Relaxed structures: HfPtPd2

Films of HfPtPd2 with (100) faces were cut to different thicknesses. Each has the bulk's composition, and bare surfaces. Indices refer to the conventional cell of the ordered crystal (I4/mmm). On the tetragonal axes of the simpler crystal in which Hf and Pt aren't told apart, (100) is of the type {110}. The in-plane lattice was held at the bulk's, and all atoms relaxed.

HfPtPd2 (I4/mmm), relaxed in PBEsol:
{"group": "I4/mmm", "cell": {"a": 3.954, "c": 8.038}, "sites": [["Hf", "2a", 0, 0, 0], ["Pd", "4d", 0, 0.5, 0.25], ["Pt", "2b", 0, 0, 0.5]]}

HfPtPd2 (I4/mmm), relaxed in r2SCAN+D3(BJ):
{"group": "I4/mmm", "cell": {"a": 3.954, "c": 8.065}, "sites": [["Hf", "2a", 0, 0, 0], ["Pd", "4d", 0, 0.5, 0.25], ["Pt", "2b", 0, 0, 0.5]]}

The (100) surface of HfPtPd2 (I4/mmm), 4.0 Å film, relaxed in r2SCAN:
8
Lattice="8.1083 0 0 0 3.9735 0 0 0 14.9768" pbc="T T F"
Pd 2.093 0 6.467
Pd 6.015 0 6.467
Pt 0 1.987 6.504
Hf 4.054 1.987 6.807
Hf 0 0 8.169
Pt 4.054 0 8.473
Pd 1.961 1.987 8.51
Pd 6.147 1.987 8.51

The (100) surface of HfPtPd2 (I4/mmm), 4.0 Å film, relaxed in PBEsol:
8
Lattice="8.0378 0 0 0 3.9536 0 0 0 14.9768" pbc="T T F"
Pd 2.043 0 6.484
Pd 5.995 0 6.484
Pt 0 1.977 6.544
Hf 4.019 1.977 6.759
Hf 0 0 8.218
Pt 4.019 0 8.432
Pd 1.976 1.977 8.493
Pd 6.062 1.977 8.493

The (100) surface of HfPtPd2 (I4/mmm), 4.0 Å film, relaxed in r2SCAN+D3(BJ):
8
Lattice="8.0646 0 0 0 3.9544 0 0 0 14.9768" pbc="T T F"
Pd 2.083 0 6.456
Pd 5.981 0 6.456
Pt 0 1.977 6.5
Hf 4.032 1.977 6.797
Hf 0 0 8.179
Pt 4.032 0 8.477
Pd 1.949 1.977 8.521
Pd 6.116 1.977 8.521

The (100) surface of HfPtPd2 (I4/mmm), 5.9 Å film, relaxed in r2SCAN:
12
Lattice="8.1083 0 0 0 3.9735 0 0 0 16.9536" pbc="T T F"
Pd 2.13 0 6.489
Pd 5.978 0 6.489
Pt 0 1.987 6.6
Hf 4.054 1.987 6.604
Hf 0 0 8.477
Pt 4.054 0 8.477
Pd 2.099 1.987 8.477
Pd 6.01 1.987 8.477
Hf 4.054 1.987 10.35
Pt 0 1.987 10.354
Pd 2.13 0 10.464
Pd 5.978 0 10.464

The (100) surface of HfPtPd2 (I4/mmm), 5.9 Å film, relaxed in PBEsol:
12
Lattice="8.0378 0 0 0 3.9536 0 0 0 16.9536" pbc="T T F"
Pd 2.087 0 6.518
Pd 5.951 0 6.518
Pt 0 1.977 6.603
Hf 4.019 1.977 6.598
Hf 0 0 8.477
Pt 4.019 0 8.477
Pd 2.084 1.977 8.477
Pd 5.953 1.977 8.477
Pd 2.087 0 10.436
Pd 5.951 0 10.436
Pt 0 1.977 10.35
Hf 4.019 1.977 10.355

The (100) surface of HfPtPd2 (I4/mmm), 5.9 Å film, relaxed in r2SCAN+D3(BJ):
12
Lattice="8.0646 0 0 0 3.9544 0 0 0 16.9536" pbc="T T F"
Pd 2.115 0 6.483
Pd 5.95 0 6.483
Pt 0 1.977 6.59
Hf 4.032 1.977 6.594
Hf 0 0 8.477
Pt 4.032 0 8.477
Pd 2.084 1.977 8.477
Pd 5.981 1.977 8.477
Pt 0 1.977 10.364
Hf 4.032 1.977 10.36
Pd 2.115 0 10.471
Pd 5.95 0 10.471

The (100) surface of HfPtPd2 (I4/mmm), 7.9 Å film, relaxed in r2SCAN:
16
Lattice="8.1083 0 0 0 3.9735 0 0 0 18.9305" pbc="T T F"
Pd 2.122 0 6.487
Pd 5.986 0 6.487
Pt 0 1.987 6.541
Hf 4.054 1.987 6.671
Hf 0 0 8.381
Pt 4.054 0 8.46
Pd 2.05 1.987 8.493
Pd 6.058 1.987 8.493
Pd 2.004 0 10.437
Pd 6.104 0 10.437
Pt 0 1.987 10.47
Hf 4.054 1.987 10.55
Hf 0 0 12.26
Pt 4.054 0 12.389
Pd 1.932 1.987 12.443
Pd 6.177 1.987 12.443

The (100) surface of HfPtPd2 (I4/mmm), 7.9 Å film, relaxed in PBEsol:
16
Lattice="8.0378 0 0 0 3.9536 0 0 0 18.9305" pbc="T T F"
Pd 2.08 0 6.518
Pd 5.958 0 6.518
Pt 0 1.977 6.552
Hf 4.019 1.977 6.663
Hf 0 0 8.393
Pt 4.019 0 8.453
Pd 2.032 1.977 8.499
Pd 6.005 1.977 8.499
Pd 1.986 0 10.431
Pd 6.051 0 10.431
Pt 0 1.977 10.477
Hf 4.019 1.977 10.538
Hf 0 0 12.267
Pt 4.019 0 12.378
Pd 1.939 1.977 12.412
Pd 6.099 1.977 12.412

The (100) surface of HfPtPd2 (I4/mmm), 7.9 Å film, relaxed in r2SCAN+D3(BJ):
16
Lattice="8.0646 0 0 0 3.9544 0 0 0 18.9305" pbc="T T F"
Pd 2.107 0 6.483
Pd 5.957 0 6.483
Pt 0 1.977 6.534
Hf 4.032 1.977 6.659
Hf 0 0 8.382
Pt 4.032 0 8.458
Pd 2.036 1.977 8.495
Pd 6.028 1.977 8.495
Pd 1.996 0 10.435
Pd 6.069 0 10.435
Pt 0 1.977 10.473
Hf 4.032 1.977 10.548
Hf 0 0 12.271
Pt 4.032 0 12.396
Pd 1.925 1.977 12.448
Pd 6.139 1.977 12.448

The (100) surface of HfPtPd2 (I4/mmm), 9.9 Å film, relaxed in r2SCAN:
20
Lattice="8.1083 0 0 0 3.9735 0 0 0 20.9073" pbc="T T F"
Pd 2.104 0 6.486
Pd 6.005 0 6.486
Pt 0 1.987 6.571
Hf 4.054 1.987 6.638
Hf 0 0 8.439
Pt 4.054 0 8.42
Pd 2.061 1.987 8.491
Pd 6.047 1.987 8.491
Pd 2.039 0 10.454
Pd 6.069 0 10.454
Pt 0 1.987 10.454
Hf 4.054 1.987 10.454
Pd 2.061 1.987 12.416
Pd 6.047 1.987 12.416
Hf 0 0 12.469
Pt 4.054 0 12.487
Pt 0 1.987 14.336
Hf 4.054 1.987 14.269
Pd 2.104 0 14.421
Pd 6.005 0 14.421

The (100) surface of HfPtPd2 (I4/mmm), 9.9 Å film, relaxed in PBEsol:
20
Lattice="8.0378 0 0 0 3.9536 0 0 0 20.9073" pbc="T T F"
Pd 2.059 0 6.525
Pd 5.979 0 6.525
Pt 0 1.977 6.583
Hf 4.019 1.977 6.639
Pt 4.019 0 8.421
Hf 0 0 8.454
Pd 2.045 1.977 8.503
Pd 5.993 1.977 8.503
Pd 2.026 0 10.454
Pd 6.012 0 10.454
Pt 0 1.977 10.454
Hf 4.019 1.977 10.454
Pd 2.045 1.977 12.405
Pd 5.993 1.977 12.405
Hf 0 0 12.454
Pt 4.019 0 12.487
Pt 0 1.977 14.324
Hf 4.019 1.977 14.268
Pd 2.059 0 14.382
Pd 5.979 0 14.382

The (100) surface of HfPtPd2 (I4/mmm), 9.9 Å film, relaxed in r2SCAN+D3(BJ):
20
Lattice="8.0646 0 0 0 3.9544 0 0 0 20.9073" pbc="T T F"
Pd 2.089 0 6.485
Pd 5.975 0 6.485
Pt 0 1.977 6.565
Hf 4.032 1.977 6.632
Hf 0 0 8.441
Pt 4.032 0 8.423
Pd 2.047 1.977 8.496
Pd 6.018 1.977 8.496
Pd 2.029 0 10.454
Pd 6.036 0 10.454
Pt 0 1.977 10.454
Hf 4.032 1.977 10.454
Pd 2.047 1.977 12.411
Pd 6.018 1.977 12.411
Hf 0 0 12.466
Pt 4.032 0 12.485
Pt 0 1.977 14.342
Hf 4.032 1.977 14.275
Pd 2.089 0 14.422
Pd 5.975 0 14.422
